Crystal record: Pt6Cu5Al (Cmmm)

The starting structure is a calculated one from the Alexandria database (agm006069487).

Method
Our DFT code relaxed the cell in r2SCAN, with our DFT code's soft PAW datasets, plane waves to 500 eV, Gaussian smearing of 0.1 eV. That geometry also served for the hybrid HSE06 (our DFT code). A copy was also relaxed with PBEsol (our DFT code) and the machine-learned potential MACE-MPA-0.

Computing times, on virtual CPUs of a shared AMD EPYC server
Method | k-points | One run
r2SCAN (our DFT code) | 9×9×5 | 1.8 min on 1 CPU
r2SCAN (VASP) | 9×9×5 | not given
PBEsol (our DFT code) | 9×9×5 | 91 s on 1 CPU
r2SCAN+SOC (our DFT code) | 9×9×5 | 91 s on 4 CPUs
MVS (VASP) | 9×9×5 | not given
HSE06 (our DFT code) | 9×9×5 | 55 s on 16 CPUs
MACE-MPA-0 | n/a | under 1 s on 1 CPU
One run is the wall time to compute the 12-atom cell from scratch, at fixed geometry with those k-points, plus any analysis of its bands, orbitals and charges, which differs between methods.

HSE06 tends to make a metal's bands too wide and its moments too large, so a GGA is often nearer to measurement. The density of states is a broadened average over interpolated bands, and can be 20% or more from the value at the Fermi level itself.

Structure
The crystal is orthorhombic, Cmmm (No. 65), with a = 3.952 Å, b = 11.820 Å, c = 6.959 Å. Its sites are Al 2c (0, 1/2, 1/2); Cu 2b (0, 1/2, 0), 4i (0, 0.1635, 0), 4j (0, 0.1718, 1/2); Pt 4k (0, 0, 0.260), 8n (0, 0.3339, 0.249).

Stability
At 0 K, PBEsol finds no imaginary vibration at the zone centre.

Properties
Property | r2SCAN | HSE06 | PBEsol | MACE-MPA-0
Formation energy (eV/atom) | −0.379 | n/a | −0.338 | −0.350
Volume per atom (Å³) | 13.54 | n/a | 13.36 | 13.92
Bulk modulus (GPa) | n/a | n/a | 224 | 178
Density of states within 0.4 eV of E_F (states/eV per atom) | 0.57 | 0.33 | 0.64 | n/a
Shear modulus (GPa) | n/a | n/a | 74 | 66
Debye temperature from elasticity (K) | n/a | n/a | 307 | 290
Highest phonon at Γ (cm⁻¹) | n/a | n/a | 316 | 273

It has no band gap in r2SCAN, and the states at the Fermi level are mainly Pt d and Cu d. It has none in HSE06 either.